Relaxed structures: LaPtPdGa2

Films of LaPtPdGa2 with (100) faces were cut to different thicknesses. Each has the bulk's composition, and bare surfaces. Indices refer to the conventional cell of the ordered crystal (P4/nmm). The in-plane lattice was held at the bulk's, and all atoms relaxed.

LaPtPdGa2 (P4/nmm), relaxed in PBEsol:
{"group": "P4/nmm", "origin": 2, "cell": {"a": 4.305, "c": 10.313}, "sites": [["Ga", "2b", 0.25, 0.75, 0.5], ["Ga", "2c", 0.25, 0.25, 0.1263], ["La", "2c", 0.25, 0.25, 0.744], ["Pd", "2a", 0.25, 0.75, 0], ["Pt", "2c", 0.25, 0.25, 0.3673]]}

The (100) surface of LaPtPdGa2 (P4/nmm), 4.3 Å film, relaxed in r2SCAN:
10
Lattice="4.423 0 0 0 10.0089 0 0 0 15.1523" pbc="T T F"
La 0 8 6.243
Ga 0 1.263 6.276
Pd 2.212 0.125 6.648
Ga 2.212 4.323 6.713
Pt 0 3.391 7.537
Pt 2.212 6.618 7.615
Ga 0 5.686 8.439
Pd 0 9.884 8.504
La 2.212 2.008 8.909
Ga 2.212 8.746 8.877

The (100) surface of LaPtPdGa2 (P4/nmm), 4.3 Å film, relaxed in PBEsol:
10
Lattice="4.3048 0 0 0 10.3118 0 0 0 15.1523" pbc="T T F"
Ga 0 1.315 6.28
La 0 8.354 6.257
Pd 2.152 0.098 6.636
Ga 2.152 4.492 6.882
Pt 0 3.423 7.597
Pt 2.152 6.889 7.555
Ga 0 5.82 8.271
Pd 0 10.214 8.516
La 2.152 1.958 8.896
Ga 2.152 8.997 8.872

The (100) surface of LaPtPdGa2 (P4/nmm), 6.5 Å film, relaxed in r2SCAN:
15
Lattice="4.423 0 0 0 10.0089 0 0 0 17.3047" pbc="T T F"
Ga 0 1.16 6.275
Ga 2.212 4.911 6.465
Pd 2.212 0.1 6.59
Pt 0 3.63 6.599
La 0 7.571 6.668
La 2.212 2.469 8.652
Ga 0 5.044 8.652
Pt 2.212 6.356 8.652
Ga 2.212 8.825 8.652
Pd 0 9.992 8.652
La 0 7.571 10.637
Pd 2.212 0.1 10.715
Pt 0 3.63 10.705
Ga 2.212 4.911 10.84
Ga 0 1.16 11.03

The (100) surface of LaPtPdGa2 (P4/nmm), 6.5 Å film, relaxed in PBEsol:
15
Lattice="4.3048 0 0 0 10.3118 0 0 0 17.3047" pbc="T T F"
Ga 0 1.247 6.356
Ga 2.152 5.073 6.474
Pt 0 3.725 6.636
Pd 2.152 0.112 6.675
La 0 7.757 6.72
La 2.152 2.598 8.652
Ga 0 5.19 8.652
Pt 2.152 6.566 8.652
Ga 2.152 9.032 8.652
Pd 0 10.26 8.652
Pd 2.152 0.112 10.63
La 0 7.757 10.584
Pt 0 3.725 10.668
Ga 2.152 5.073 10.83
Ga 0 1.247 10.949

The (100) surface of LaPtPdGa2 (P4/nmm), 8.6 Å film, relaxed in r2SCAN:
20
Lattice="4.423 0 0 0 10.0089 0 0 0 19.457" pbc="T T F"
Ga 0 1.239 6.242
Ga 2.212 4.931 6.354
Pt 0 3.702 6.525
Pd 2.212 0.155 6.641
La 0 7.507 6.72
Pt 2.212 6.327 8.52
Pd 0 9.988 8.512
La 2.212 2.503 8.556
Ga 0 4.976 8.731
Ga 2.212 8.814 8.731
Ga 0 1.194 10.726
Ga 2.212 5.033 10.726
Pd 2.212 0.02 10.945
Pt 0 3.682 10.937
La 0 7.506 10.901
La 2.212 2.502 12.737
Pd 0 9.854 12.816
Pt 2.212 6.306 12.932
Ga 0 5.078 13.103
Ga 2.212 8.77 13.215

The (100) surface of LaPtPdGa2 (P4/nmm), 8.6 Å film, relaxed in PBEsol:
20
Lattice="4.3048 0 0 0 10.3118 0 0 0 19.457" pbc="T T F"
Ga 0 1.254 6.368
Ga 2.152 5.066 6.387
Pt 0 3.746 6.565
Pd 2.152 0.084 6.797
La 0 7.734 6.797
La 2.152 2.629 8.524
Pt 2.152 6.489 8.537
Pd 0 10.221 8.634
Ga 0 5.115 8.72
Ga 2.152 8.953 8.808
Ga 0 1.359 10.649
Ga 2.152 5.197 10.737
Pd 2.152 0.091 10.823
Pt 0 3.823 10.92
La 0 7.683 10.933
La 2.152 2.578 12.66
Pd 0 10.228 12.66
Pt 2.152 6.566 12.892
Ga 0 5.246 13.07
Ga 2.152 9.058 13.089
